Tetragonal Au2AgIn from first principles

The starting structure is a calculated one from the Alexandria database (agm003166315).

Our DFT code relaxed the cell in PBEsol, with our DFT code's soft PAW datasets, plane waves to 420 eV, Gaussian smearing of 0.1 eV. A copy was also relaxed with the machine-learned potential PET-OMat-S.

Computing times, on virtual CPUs of a shared Intel Xeon server
Method | k-points | One run
PBEsol (our DFT code) | 13×13×13 | 72 s on 1 CPU
rMS-RPBEl (VASP) | 13×13×13 | not given
r2SCAN (our DFT code) | 13×13×13 | 2.9 min on 1 CPU
HSE06 (our DFT code) | 11×11×11 | 49 s on 12 CPUs
RPA@r2SCAN (VASP) | n/a | not given
PET-OMat-S | n/a | under 1 s on 1 CPU
One run is the wall time to compute the 4-atom cell from scratch, at fixed geometry with those k-points, plus any analysis of its bands, orbitals and charges, which differs between methods. The RPA's time for a cell covers about twenty starts of its program, on the primitive cell and several k-meshes, which count as one run.

The plasma energy is the unscreened one, from the bands' slopes on the Fermi surface, which was sampled on a fine grid of its own, and not on the k-mesh. It is not the plasmon's energy, which is shifted by transitions between bands. Among metals that have been measured, Drude fits to optical data mostly come within 10% of such values for simple and noble metals. They are up to about 40% lower for transition metals and their compounds, and lower still for strongly correlated ones. The mean over directions is a root mean square. Spin-orbit coupling can matter with Au: in tests on metals with 5d elements, it lowered the plasma energy by 5% typically and 17% at most. The resistivity is only the part that phonons cause in a perfect, ordered crystal, by the Boltzmann equation with harmonic phonons and no thermal expansion. In tests, half of 74 compounds measured 1.1 to 2 times r2SCAN's value, or 1.2 to 2.1 times PBEsol's, in part from their defects. A quarter measured more, carbides often several times as much, and a few about a third less than was computed. Spin-orbit coupling is left out, and can matter with Au: in tests with Ta, W, Re, Ir and Pt, leaving it out put the resistivity 4 to 36% low. The mean over directions is the inverse of the mean conductivity, and is near a polycrystal's value.

The crystal is tetragonal, I4/mmm (No. 139), with a = 4.188 Å, c = 8.133 Å. Its sites are Ag 2a (0, 0, 0); In 2b (0, 0, 1/2); Au 4d (0, 1/2, 1/4).

At 0 K, PBEsol finds no imaginary vibration in a supercell of 256 atoms. The RPA's numerical error is about 5 meV per atom in a crystal with a clear gap and 15 in one without, or at times three times that, so it doesn't resolve smaller differences. In RPA@r2SCAN (VASP), at the PBEsol geometry and so with some strain energy, this crystal's formation energy from the elements is −0.137 eV/atom.

Formation energy (eV/atom): PBEsol gives −0.140, PET-OMat-S gives −0.135
Volume per atom (Å³): PBEsol gives 17.83, PET-OMat-S gives 18.90
Resistivity from phonons at 300 K (mean over directions), in μΩ cm: PBEsol gives 7.75
Drude plasma energy (mean over directions), in eV: PBEsol gives 8.63

It has no band gap in PBEsol. It has none in HSE06 either.